Tetragonal Ba6GeSnO2 from first principles

Ba6GeSnO2 was modelled from Sr6PbSnO2 (P4/mmm; itself made from Ca3PbO by substitution) by replacing Sr by Ba, then replacing Pb by Ge.

How was it computed?
VASP relaxed the cell in LDA, with PBE PAW potentials (O, Ge_d, Sn_d, Ba_sv), a 520 eV cutoff, Gaussian smearing of 0.1 eV. A copy was also relaxed with the machine-learned potential SevenNet-0.

Computing times, on virtual CPUs of a shared server
Method | k-points | One run
LDA (VASP) | 6×6×3 | 2.8 min on 2 CPUs
SCAN (VASP) | 6×6×3 | 8.9 min on 2 CPUs
HSE06 (VASP) | 3×3×2 | 8.5 min on 6 CPUs
SevenNet-0 | n/a | under 1 s on 1 CPU
One run is the wall time to compute the 10-atom cell from scratch, at fixed geometry with those k-points, plus any analysis of its bands, orbitals and charges, which differs between methods.

A machine-learned potential finds that this structure, once disturbed, distorts and gains at least 19 meV per atom.

Where are the atoms?
The crystal is tetragonal (P4/mmm). Its primitive cell in fractional coordinates:
a, b, c = 5.329, 5.329, 10.655 Å; α, β, γ = 90°, 90°, 90°
O 0.5 0.5 0.2487
O 0.5 0.5 0.7513
Ba 0 0.5 0.2455
Ba 0.5 0.5 0
Ba 0.5 0 0.2455
Ba 0 0.5 0.7545
Ba 0.5 0.5 0.5
Ba 0.5 0 0.7545
Sn 0 0 0.5
Ge 0 0 0

What is known of its stability?
At 0 K, SevenNet-0 finds it unstable, with imaginary vibration in a supercell of 40 atoms (down to 25i cm⁻¹).

What does the calculation predict?
Method | Formation energy (eV/atom) | Volume per atom (Å³) | Bulk modulus (GPa)
LDA | −1.506 | 30.26 | n/a
SevenNet-0 | −1.397 | 33.19 | 38

It has no band gap in LDA.